Relaxed structures: YScInN3

In YScInN3, every In atom was replaced by Al or Ga. Each began in the structure of YScInN3, and the atoms and the lattice relaxed within its symmetry.

YScGaN3 (Cmmm), held on the lattice of YScInN3, relaxed in PBEsol (Quantum ESPRESSO):
{"group": "Cmmm", "cell": {"a": 4.684, "b": 14.021, "c": 4.668}, "sites": [["Ga", "2a", 0, 0, 0], ["Ga", "2c", 0, 0.5, 0.5], ["N", "2b", 0, 0.5, 0], ["N", "2d", 0, 0, 0.5], ["N", "4i", 0, 0.1577, 0], ["N", "4j", 0, 0.3441, 0.5], ["Sc", "4i", 0, 0.3477, 0], ["Y", "4j", 0, 0.1607, 0.5]]}
